Relaxed structures: Hf3Zr2N5

The amount of Sc in Hf3Zr2N5 was varied, by putting it in place of one Zr atom in cells of 30 and 20 atoms. In each cell the atoms and the lattice relaxed.

Sc substituting for Zr in Hf3Zr2N5 (R-3m), 16.7% Sc, relaxed in PBEsol:
30
Lattice="-0.0046 -5.5329 0.0015 -4.7847 2.7625 -0.003 1.5888 -0.9173 -13.0413" pbc="T T T"
N -1.603 -2.764 -11.79
N -3.197 0 -11.792
N -0.005 0.003 -11.778
Zr -3.196 -1.845 -10.429
Zr -0.005 -1.843 -10.428
Zr -1.602 0.925 -10.431
N -0.007 -3.686 -9.075
N -1.6 -0.921 -9.077
N -3.194 1.844 -9.078
Hf -1.603 -2.766 -7.823
Hf -3.195 0.001 -7.824
Hf -0.004 0.003 -7.823
N -3.196 -1.845 -6.511
N -0.005 -1.843 -6.51
N -1.599 0.923 -6.523
Hf -0.014 -3.692 -5.204
Hf -1.599 -0.912 -5.205
Hf -3.184 1.838 -5.207
N -1.601 -2.791 -3.945
N -3.173 0.012 -3.947
N -0.022 0.013 -3.947
Zr -3.195 -1.848 -2.622
Zr -0.002 -1.842 -2.62
Sc -1.596 0.921 -2.613
N -0.021 -3.699 -1.283
N -1.596 -0.902 -1.284
N -3.173 1.832 -1.283
Hf -1.597 -2.774 -0.011
Hf -3.185 0 -0.012
Hf -0.006 0.003 -0.01

Sc substituting for Zr in Hf3Zr2N5 (R-3m), 25% Sc, relaxed in PBEsol:
20
Lattice="-3.19 0 0 1.595 -2.7626 0 0 1.8417 26.0954" pbc="T T T"
Hf 0 0 0.008
N 0 -1.842 1.275
Zr -1.595 -0.921 2.637
N 0 0 3.995
Hf 0 -1.842 5.248
N -1.595 -0.921 6.557
Hf 0 0 7.863
N 0 -1.842 9.127
Sc -1.595 -0.921 10.428
N 0 0 11.741
Hf 0 -1.842 13.016
N -1.595 -0.921 14.274
Zr 0 0 15.633
N -1.595 0.921 16.995
Hf -1.595 -0.921 18.247
N 0 0 19.556
Hf -1.595 0.921 20.872
N -1.595 -0.921 22.119
Zr 0 0 23.474
N -1.595 0.921 24.841
